Relaxed structures: CaPt3B

In CaPt3B, one B atom in 6 was replaced by C, N or Ga. All runs used one cell of 30 atoms, in which the atoms and the lattice relaxed.

CaPt3B (P-6m2), relaxed in HSE06:
{"group": "P-6m2", "cell": {"a": 5.454, "c": 2.99}, "sites": [["B", "1c", "1/3", "2/3", 0], ["Ca", "1a", 0, 0, 0], ["Pt", "3k", 0.5025, 0.005, 0.5]]}

C substituting for B in CaPt3B (P-6m2), 1 in 6, relaxed in r2SCAN:
{"group": "R32", "cell": {"a": 9.462, "c": 17.927}, "sites": [["B", "3a", 0, 0, 0], ["B", "6c", 0, 0, 0.1675], ["B", "6c", 0, 0, 0.3338], ["C", "3b", 0, 0, 0.5], ["Ca", "9d", 0, 0.6666, 0], ["Ca", "9e", 0, 0.6612, 0.5], ["Pt", "18f", 0.0002, 0.1686, 0.581], ["Pt", "18f", 0.0007, 0.1703, 0.2515], ["Pt", "18f", 0.001, 0.17, 0.0836]]}

C substituting for B in CaPt3B (P-6m2), 1 in 6, relaxed in PBEsol:
{"group": "R32", "cell": {"a": 9.42, "c": 17.749}, "sites": [["B", "3a", 0, 0, 0], ["B", "6c", 0, 0, 0.1675], ["B", "6c", 0, 0, 0.3337], ["C", "3b", 0, 0, 0.5], ["Ca", "9d", 0, 0.6667, 0], ["Ca", "9e", 0, 0.6612, 0.5], ["Pt", "18f", 0.0001, 0.1688, 0.581], ["Pt", "18f", 0.0009, 0.1709, 0.2514], ["Pt", "18f", 0.0011, 0.1706, 0.0836]]}

C substituting for B in CaPt3B (P-6m2), 1 in 6, relaxed in HSE06:
{"group": "R32", "cell": {"a": 9.458, "c": 17.845}, "sites": [["B", "3a", 0, 0, 0], ["B", "6c", 0, 0, 0.1675], ["B", "6c", 0, 0, 0.3337], ["C", "3b", 0, 0, 0.5], ["Ca", "9d", 0, 0.6667, 0], ["Ca", "9e", 0, 0.661, 0.5], ["Pt", "18f", 0.0001, 0.1679, 0.5809], ["Pt", "18f", 0.0009, 0.1702, 0.2515], ["Pt", "18f", 0.0011, 0.1699, 0.0836]]}

N substituting for B in CaPt3B (P-6m2), 1 in 6, relaxed in r2SCAN:
{"group": "R32", "cell": {"a": 9.433, "c": 18.202}, "sites": [["B", "3a", 0, 0, 0], ["B", "6c", 0, 0, 0.1668], ["B", "6c", 0, 0, 0.3323], ["Ca", "9d", 0, 0.6669, 0], ["Ca", "9e", 0, 0.6682, 0.5], ["N", "3b", 0, 0, 0.5], ["Pt", "18f", 0.0005, 0.169, 0.9164], ["Pt", "18f", 0.0008, 0.1706, 0.5856], ["Pt", "18f", 0.0011, 0.1699, 0.7503]]}

N substituting for B in CaPt3B (P-6m2), 1 in 6, relaxed in PBEsol:
{"group": "R32", "cell": {"a": 9.401, "c": 17.956}, "sites": [["B", "3a", 0, 0, 0], ["B", "6c", 0, 0, 0.167], ["B", "6c", 0, 0, 0.3328], ["Ca", "9d", 0, 0.6667, 0], ["Ca", "9e", 0, 0.6656, 0.5], ["N", "3b", 0, 0, 0.5], ["Pt", "18f", 0.0001, 0.1694, 0.9165], ["Pt", "18f", 0.0006, 0.1702, 0.7499], ["Pt", "18f", 0.0006, 0.1705, 0.5843]]}

N substituting for B in CaPt3B (P-6m2), 1 in 6, relaxed in HSE06:
{"group": "R32", "cell": {"a": 9.453, "c": 17.968}, "sites": [["B", "3a", 0, 0, 0], ["B", "6c", 0, 0, 0.1673], ["B", "6c", 0, 0, 0.3331], ["Ca", "9d", 0, 0.6665, 0], ["Ca", "9e", 0, 0.6635, 0.5], ["N", "3b", 0, 0, 0.5], ["Pt", "18f", 0.0001, 0.1687, 0.0836], ["Pt", "18f", 0.0005, 0.1696, 0.7492], ["Pt", "18f", 0.0008, 0.1695, 0.5833]]}

Ga substituting for B in CaPt3B (P-6m2), 1 in 6, relaxed in r2SCAN:
{"group": "R32", "cell": {"a": 9.465, "c": 18.541}, "sites": [["B", "3a", 0, 0, 0], ["B", "6c", 0, 0, 0.1618], ["B", "6c", 0, 0, 0.323], ["Ca", "9d", 0, 0.6713, 0], ["Ca", "9e", 0, 0.6738, 0.5], ["Ga", "3b", 0, 0, 0.5], ["Pt", "18f", 0.0016, 0.1706, 0.7578], ["Pt", "18f", 0.0016, 0.1702, 0.9185], ["Pt", "18f", 0.0017, 0.1754, 0.3999]]}

Ga substituting for B in CaPt3B (P-6m2), 1 in 6, relaxed in PBEsol:
{"group": "R32", "cell": {"a": 9.424, "c": 18.371}, "sites": [["B", "3a", 0, 0, 0], ["B", "6c", 0, 0, 0.1613], ["B", "6c", 0, 0, 0.322], ["Ca", "9d", 0, 0.6714, 0], ["Ca", "9e", 0, 0.6747, 0.5], ["Ga", "3b", 0, 0, 0.5], ["Pt", "18f", 0.0016, 0.1712, 0.7586], ["Pt", "18f", 0.0016, 0.1708, 0.9189], ["Pt", "18f", 0.002, 0.1758, 0.3991]]}

Ga substituting for B in CaPt3B (P-6m2), 1 in 6, relaxed in HSE06:
{"group": "R32", "cell": {"a": 9.472, "c": 18.444}, "sites": [["B", "3a", 0, 0, 0], ["B", "6c", 0, 0, 0.1615], ["B", "6c", 0, 0, 0.3226], ["Ca", "9d", 0, 0.6711, 0], ["Ca", "9e", 0, 0.6737, 0.5], ["Ga", "3b", 0, 0, 0.5], ["Pt", "18f", 0.0018, 0.1704, 0.7583], ["Pt", "18f", 0.002, 0.1701, 0.9189], ["Pt", "18f", 0.002, 0.1754, 0.3994]]}
